Relaxed structures: SnGe

In SnGe, every Sn atom was replaced by Si, Ti or Pb. Each began in the structure of SnGe, and the atoms and the lattice relaxed within its symmetry.

PbGe (F-43m), held on the lattice of SnGe, relaxed in PBE (VASP):
{"group": "F-43m", "cell": {"a": 6.214}, "sites": [["Ge", "4d", 0.25, 0.25, 0.75], ["Pb", "4b", 0, 0, 0.5]]}
